Relaxed structures: TiNb2Si2

In TiNb2Si2, one Si atom in 12 was replaced by Al, Ge or In. All runs used one cell of 30 atoms, in which the atoms and the lattice relaxed.

TiNb2Si2 (P4/mbm), relaxed in r2SCAN+SOC:
{"group": "P4/mbm", "cell": {"a": 6.667, "c": 3.494}, "sites": [["Nb", "4h", 0.1723, 0.6723, 0.5], ["Si", "4g", 0.1272, 0.3728, 0], ["Ti", "2a", 0, 0, 0]]}

TiNb2Si2 (P4/mbm), relaxed in HSE06:
{"group": "P4/mbm", "cell": {"a": 6.637, "c": 3.484}, "sites": [["Nb", "4h", 0.1724, 0.6724, 0.5], ["Si", "4g", 0.1275, 0.3725, 0], ["Ti", "2a", 0, 0, 0]]}

TiNb2Si2 (P4/mbm), relaxed in HSEsol:
{"group": "P4/mbm", "cell": {"a": 6.602, "c": 3.461}, "sites": [["Nb", "4h", 0.1724, 0.6724, 0.5], ["Si", "4g", 0.1276, 0.3724, 0], ["Ti", "2a", 0, 0, 0]]}

Al substituting for Si in TiNb2Si2 (P4/mbm), 1 in 12, relaxed in r2SCAN:
{"group": "Amm2", "cell": {"a": 10.475, "b": 9.469, "c": 9.458}, "sites": [["Al", "2a", 0, 0, 0.8718], ["Nb", "2b", 0.5, 0, 0.3277], ["Nb", "2b", 0.5, 0, 0.6731], ["Nb", "4c", 0.1671, 0, 0.3278], ["Nb", "4c", 0.169, 0, 0.6685], ["Nb", "4e", 0.5, 0.1715, 0.9992], ["Nb", "8f", 0.1684, 0.1744, 0.0025], ["Si", "2a", 0, 0, 0.1269], ["Si", "4c", 0.3308, 0, 0.8731], ["Si", "4c", 0.3337, 0, 0.1269], ["Si", "4d", 0, 0.1272, 0.5008], ["Si", "8f", 0.3345, 0.1267, 0.4999], ["Ti", "4d", 0, 0.2472, 0.2493], ["Ti", "8f", 0.3335, 0.25, 0.7499]]}

Al substituting for Si in TiNb2Si2 (P4/mbm), 1 in 12, relaxed in PBEsol:
{"group": "Amm2", "cell": {"a": 10.4, "b": 9.423, "c": 9.414}, "sites": [["Al", "2a", 0, 0, 0.8711], ["Nb", "2b", 0.5, 0, 0.3279], ["Nb", "2b", 0.5, 0, 0.673], ["Nb", "4c", 0.1671, 0, 0.328], ["Nb", "4c", 0.169, 0, 0.6681], ["Nb", "4e", 0.5, 0.1711, 0.9992], ["Nb", "8f", 0.1684, 0.1741, 0.0027], ["Si", "2a", 0, 0, 0.1273], ["Si", "4c", 0.3308, 0, 0.8724], ["Si", "4c", 0.3337, 0, 0.1276], ["Si", "4d", 0, 0.1278, 0.5008], ["Si", "8f", 0.3346, 0.1273, 0.4999], ["Ti", "4d", 0, 0.2471, 0.2494], ["Ti", "8f", 0.3334, 0.25, 0.7499]]}

Al substituting for Si in TiNb2Si2 (P4/mbm), 1 in 12, relaxed in r2SCAN+SOC:
{"group": "Amm2", "cell": {"a": 10.476, "b": 9.467, "c": 9.457}, "sites": [["Al", "2a", 0, 0, 0.8718], ["Nb", "2b", 0.5, 0, 0.3277], ["Nb", "2b", 0.5, 0, 0.6731], ["Nb", "4c", 0.1671, 0, 0.3277], ["Nb", "4c", 0.169, 0, 0.6685], ["Nb", "4e", 0.5, 0.1715, 0.9992], ["Nb", "8f", 0.1684, 0.1743, 0.0025], ["Si", "2a", 0, 0, 0.1269], ["Si", "4c", 0.3308, 0, 0.8731], ["Si", "4c", 0.3337, 0, 0.1269], ["Si", "4d", 0, 0.1272, 0.5008], ["Si", "8f", 0.3345, 0.1267, 0.4999], ["Ti", "4d", 0, 0.2472, 0.2493], ["Ti", "8f", 0.3335, 0.25, 0.7499]]}

Al substituting for Si in TiNb2Si2 (P4/mbm), 1 in 12, relaxed in HSE06:
{"group": "Amm2", "cell": {"a": 10.446, "b": 9.426, "c": 9.414}, "sites": [["Al", "2a", 0, 0, 0.8715], ["Nb", "2b", 0.5, 0, 0.3277], ["Nb", "2b", 0.5, 0, 0.6731], ["Nb", "4c", 0.1671, 0, 0.3277], ["Nb", "4c", 0.1689, 0, 0.6686], ["Nb", "4e", 0.5, 0.1716, 0.9992], ["Nb", "8f", 0.1684, 0.1744, 0.0025], ["Si", "2a", 0, 0, 0.127], ["Si", "4c", 0.3309, 0, 0.8728], ["Si", "4c", 0.3337, 0, 0.1272], ["Si", "4d", 0, 0.1275, 0.5008], ["Si", "8f", 0.3344, 0.1269, 0.5], ["Ti", "4d", 0, 0.2472, 0.2493], ["Ti", "8f", 0.3334, 0.25, 0.2499]]}

Al substituting for Si in TiNb2Si2 (P4/mbm), 1 in 12, relaxed in HSEsol:
{"group": "Amm2", "cell": {"a": 10.377, "b": 9.376, "c": 9.364}, "sites": [["Al", "2a", 0, 0, 0.8713], ["Nb", "2b", 0.5, 0, 0.3277], ["Nb", "2b", 0.5, 0, 0.6731], ["Nb", "4c", 0.1671, 0, 0.3278], ["Nb", "4c", 0.1689, 0, 0.6685], ["Nb", "4e", 0.5, 0.1715, 0.9992], ["Nb", "8f", 0.1684, 0.1744, 0.0026], ["Si", "2a", 0, 0, 0.1271], ["Si", "4c", 0.3308, 0, 0.8727], ["Si", "4c", 0.3337, 0, 0.1273], ["Si", "4d", 0, 0.1276, 0.5008], ["Si", "8f", 0.3345, 0.1271, 0.4999], ["Ti", "4d", 0, 0.2472, 0.2493], ["Ti", "8f", 0.3334, 0.25, 0.2499]]}

Ge substituting for Si in TiNb2Si2 (P4/mbm), 1 in 12, relaxed in r2SCAN:
{"group": "Amm2", "cell": {"a": 10.501, "b": 9.439, "c": 9.445}, "sites": [["Ge", "2a", 0, 0, 0.8705], ["Nb", "2b", 0.5, 0, 0.3275], ["Nb", "2b", 0.5, 0, 0.6724], ["Nb", "4c", 0.1671, 0, 0.3281], ["Nb", "4c", 0.1688, 0, 0.6699], ["Nb", "4e", 0.5, 0.172, 0.0001], ["Nb", "8f", 0.168, 0.1732, 0.0018], ["Si", "2a", 0, 0, 0.1294], ["Si", "4c", 0.3333, 0, 0.873], ["Si", "4c", 0.3336, 0, 0.1274], ["Si", "4d", 0, 0.1274, 0.5], ["Si", "8f", 0.3342, 0.1272, 0.4996], ["Ti", "4d", 0, 0.2482, 0.2493], ["Ti", "8f", 0.3336, 0.2498, 0.7498]]}

Ge substituting for Si in TiNb2Si2 (P4/mbm), 1 in 12, relaxed in PBEsol:
{"group": "Amm2", "cell": {"a": 10.423, "b": 9.394, "c": 9.401}, "sites": [["Ge", "2a", 0, 0, 0.8699], ["Nb", "2b", 0.5, 0, 0.3278], ["Nb", "2b", 0.5, 0, 0.6721], ["Nb", "4c", 0.1671, 0, 0.3284], ["Nb", "4c", 0.1687, 0, 0.6696], ["Nb", "4e", 0.5, 0.1717, 0.0001], ["Nb", "8f", 0.1679, 0.1728, 0.0017], ["Si", "2a", 0, 0, 0.13], ["Si", "4c", 0.3332, 0, 0.8723], ["Si", "4c", 0.3336, 0, 0.128], ["Si", "4d", 0, 0.128, 0.5], ["Si", "8f", 0.3342, 0.1278, 0.4996], ["Ti", "4d", 0, 0.2483, 0.2494], ["Ti", "8f", 0.3336, 0.2498, 0.7498]]}

Ge substituting for Si in TiNb2Si2 (P4/mbm), 1 in 12, relaxed in r2SCAN+SOC:
{"group": "Amm2", "cell": {"a": 10.502, "b": 9.438, "c": 9.444}, "sites": [["Ge", "2a", 0, 0, 0.8705], ["Nb", "2b", 0.5, 0, 0.3275], ["Nb", "2b", 0.5, 0, 0.6724], ["Nb", "4c", 0.1671, 0, 0.3281], ["Nb", "4c", 0.1688, 0, 0.6699], ["Nb", "4e", 0.5, 0.1721, 0.0001], ["Nb", "8f", 0.168, 0.1732, 0.0018], ["Si", "2a", 0, 0, 0.1294], ["Si", "4c", 0.3333, 0, 0.873], ["Si", "4c", 0.3336, 0, 0.1274], ["Si", "4d", 0, 0.1274, 0.5], ["Si", "8f", 0.3342, 0.1272, 0.4996], ["Ti", "4d", 0, 0.2482, 0.2493], ["Ti", "8f", 0.3336, 0.2498, 0.7498]]}

Ge substituting for Si in TiNb2Si2 (P4/mbm), 1 in 12, relaxed in HSE06:
{"group": "Amm2", "cell": {"a": 10.469, "b": 9.397, "c": 9.402}, "sites": [["Ge", "2a", 0, 0, 0.8704], ["Nb", "2b", 0.5, 0, 0.3274], ["Nb", "2b", 0.5, 0, 0.6725], ["Nb", "4c", 0.1671, 0, 0.3279], ["Nb", "4c", 0.1687, 0, 0.6701], ["Nb", "4e", 0.5, 0.1721, 0.0001], ["Nb", "8f", 0.1679, 0.1733, 0.0017], ["Si", "2a", 0, 0, 0.1298], ["Si", "4c", 0.3333, 0, 0.8727], ["Si", "4c", 0.3336, 0, 0.1277], ["Si", "4d", 0, 0.1277, 0.5], ["Si", "8f", 0.3342, 0.1275, 0.4996], ["Ti", "4d", 0, 0.2482, 0.2494], ["Ti", "8f", 0.3336, 0.2498, 0.7498]]}

Ge substituting for Si in TiNb2Si2 (P4/mbm), 1 in 12, relaxed in HSEsol:
{"group": "Amm2", "cell": {"a": 10.4, "b": 9.346, "c": 9.352}, "sites": [["Ge", "2a", 0, 0, 0.8703], ["Nb", "2b", 0.5, 0, 0.3275], ["Nb", "2b", 0.5, 0, 0.6724], ["Nb", "4c", 0.1671, 0, 0.328], ["Nb", "4c", 0.1686, 0, 0.6701], ["Nb", "4e", 0.5, 0.1721, 0.0001], ["Nb", "8f", 0.1678, 0.1731, 0.0016], ["Si", "2a", 0, 0, 0.1298], ["Si", "4c", 0.3333, 0, 0.8725], ["Si", "4c", 0.3336, 0, 0.1278], ["Si", "4d", 0, 0.1278, 0.5], ["Si", "8f", 0.3341, 0.1276, 0.4996], ["Ti", "4d", 0, 0.2483, 0.2494], ["Ti", "8f", 0.3336, 0.2498, 0.7498]]}

In substituting for Si in TiNb2Si2 (P4/mbm), 1 in 12, relaxed in r2SCAN:
{"group": "Amm2", "cell": {"a": 10.528, "b": 9.507, "c": 9.51}, "sites": [["In", "2a", 0, 0, 0.8678], ["Nb", "2b", 0.5, 0, 0.327], ["Nb", "2b", 0.5, 0, 0.6733], ["Nb", "4c", 0.1683, 0, 0.3286], ["Nb", "4c", 0.1743, 0, 0.6625], ["Nb", "4e", 0.5, 0.1706, 0.9992], ["Nb", "8f", 0.1717, 0.1767, 0.0071], ["Si", "2a", 0, 0, 0.1324], ["Si", "4c", 0.3307, 0, 0.8733], ["Si", "4c", 0.3344, 0, 0.1273], ["Si", "4d", 0, 0.1276, 0.5009], ["Si", "8f", 0.3371, 0.1267, 0.4986], ["Ti", "4d", 0, 0.2425, 0.2478], ["Ti", "8f", 0.3344, 0.2494, 0.7494]]}

In substituting for Si in TiNb2Si2 (P4/mbm), 1 in 12, relaxed in PBEsol:
{"group": "Amm2", "cell": {"a": 10.45, "b": 9.459, "c": 9.465}, "sites": [["In", "2a", 0, 0, 0.8675], ["Nb", "2b", 0.5, 0, 0.3271], ["Nb", "2b", 0.5, 0, 0.6732], ["Nb", "4c", 0.1683, 0, 0.3288], ["Nb", "4c", 0.1743, 0, 0.6621], ["Nb", "4e", 0.5, 0.1702, 0.9993], ["Nb", "8f", 0.1716, 0.1763, 0.0073], ["Si", "2a", 0, 0, 0.1327], ["Si", "4c", 0.3305, 0, 0.8726], ["Si", "4c", 0.3344, 0, 0.128], ["Si", "4d", 0, 0.1283, 0.5008], ["Si", "8f", 0.3372, 0.1274, 0.4985], ["Ti", "4d", 0, 0.2426, 0.2479], ["Ti", "8f", 0.3343, 0.2494, 0.7494]]}

In substituting for Si in TiNb2Si2 (P4/mbm), 1 in 12, relaxed in r2SCAN+SOC:
{"group": "Amm2", "cell": {"a": 10.53, "b": 9.505, "c": 9.508}, "sites": [["In", "2a", 0, 0, 0.8679], ["Nb", "2b", 0.5, 0, 0.327], ["Nb", "2b", 0.5, 0, 0.6733], ["Nb", "4c", 0.1683, 0, 0.3285], ["Nb", "4c", 0.1743, 0, 0.6626], ["Nb", "4e", 0.5, 0.1707, 0.9992], ["Nb", "8f", 0.1717, 0.1767, 0.007], ["Si", "2a", 0, 0, 0.1324], ["Si", "4c", 0.3307, 0, 0.8733], ["Si", "4c", 0.3344, 0, 0.1273], ["Si", "4d", 0, 0.1276, 0.5009], ["Si", "8f", 0.337, 0.1267, 0.4986], ["Ti", "4d", 0, 0.2425, 0.2478], ["Ti", "8f", 0.3344, 0.2494, 0.7494]]}

In substituting for Si in TiNb2Si2 (P4/mbm), 1 in 12, relaxed in HSE06:
{"group": "Amm2", "cell": {"a": 10.497, "b": 9.467, "c": 9.464}, "sites": [["In", "2a", 0, 0, 0.868], ["Nb", "2b", 0.5, 0, 0.327], ["Nb", "2b", 0.5, 0, 0.6732], ["Nb", "4c", 0.1683, 0, 0.3284], ["Nb", "4c", 0.1742, 0, 0.6628], ["Nb", "4e", 0.5, 0.1708, 0.9991], ["Nb", "8f", 0.1717, 0.1768, 0.007], ["Si", "2a", 0, 0, 0.1326], ["Si", "4c", 0.3308, 0, 0.873], ["Si", "4c", 0.3344, 0, 0.1276], ["Si", "4d", 0, 0.1279, 0.501], ["Si", "8f", 0.337, 0.1269, 0.4986], ["Ti", "4d", 0, 0.2424, 0.2478], ["Ti", "8f", 0.3343, 0.2494, 0.7493]]}

In substituting for Si in TiNb2Si2 (P4/mbm), 1 in 12, relaxed in HSEsol:
{"group": "Amm2", "cell": {"a": 10.426, "b": 9.414, "c": 9.412}, "sites": [["In", "2a", 0, 0, 0.8679], ["Nb", "2b", 0.5, 0, 0.327], ["Nb", "2b", 0.5, 0, 0.6732], ["Nb", "4c", 0.1682, 0, 0.3285], ["Nb", "4c", 0.174, 0, 0.6628], ["Nb", "4e", 0.5, 0.1707, 0.9992], ["Nb", "8f", 0.1715, 0.1766, 0.0069], ["Si", "2a", 0, 0, 0.1325], ["Si", "4c", 0.3307, 0, 0.8729], ["Si", "4c", 0.3344, 0, 0.1277], ["Si", "4d", 0, 0.1281, 0.5009], ["Si", "8f", 0.337, 0.1271, 0.4986], ["Ti", "4d", 0, 0.2426, 0.2479], ["Ti", "8f", 0.3343, 0.2494, 0.7493]]}
